Computed properties of La2Ti2GeO9 (C2/m)

La2Ti2GeO9 was derived from La2Ti2SiO9 (C2/m) by replacing Si by Ge.

The DFT code relaxed the cell in HSE06, with the DFT code's soft PAW datasets, plane waves to 420 eV, Gaussian smearing of 0.02 eV, and energies, forces and stresses corrected to twice the k-points along each axis by r2SCAN's change. A copy was also relaxed with r2SCAN and the machine-learned potential MACE-MPA-0.

Computing times, on virtual CPUs of a shared AMD EPYC server
Method | k-points | One run
HSE06 | 3×3×2 | 71 s on 2 CPUs
r2SCAN | 4×4×3 | 1.8 min on 1 CPU
r2SCAN+D3(BJ)-ATM | 4×4×3 | 68 s on 12 CPUs
HISS | 3×3×2 | 91 s on 2 CPUs
MACE-MPA-0 | n/a | under 1 s on 1 CPU
One run is the wall time to compute the 28-atom cell from scratch, at fixed geometry with those k-points, plus any analysis of its bands, orbitals and charges, which differs between methods. Semilocal runs correct the energies, forces and stresses of HSE06 and HISS for a coarse k-mesh, and a single run's time leaves them out.

A machine-learned potential finds that this structure, once disturbed, distorts and gains at least 11 meV per atom. The HSE06 k-mesh is coarse, which can put its gap about 0.05 eV off.

Monoclinic, C2/m (No. 12), with a = 17.069 Å, b = 5.807 Å, c = 7.735 Å, β = 111.0°
O 4h (0, 0.281, 1/2), 4i (0.0231, 0, 0.175), 4i (0.7584, 0, 0.160), 4i (0.3421, 0, 0.242), 4i (0.5262, 0, 0.182), 8j (0.1163, 0.239, 0.014), 8j (0.1579, 0.264, 0.475)
Ge 4i (0.3370, 0, 0.016)
Ti 4g (0, 0.238, 0), 4i (0.4196, 0, 0.558)
La 4i (0.1031, 0, 0.691), 4i (0.2113, 0, 0.312)

Ti has 6 O at 1.86 to 2.32 Å; Ge has 4 O at 1.70 to 1.76 Å.

Band gap (eV): HSE06 gives 4.35, r2SCAN gives 3.08
Formation energy (eV/atom): HSE06 gives −3.114, r2SCAN gives −3.250, MACE-MPA-0 gives −3.150
Volume per atom (Å³): HSE06 gives 12.78, r2SCAN gives 12.84, MACE-MPA-0 gives 13.23

In HSE06 the gap is nearly direct.

At 0 K, HSE06 finds it unstable, with imaginary vibration at the zone centre (down to 78i cm⁻¹).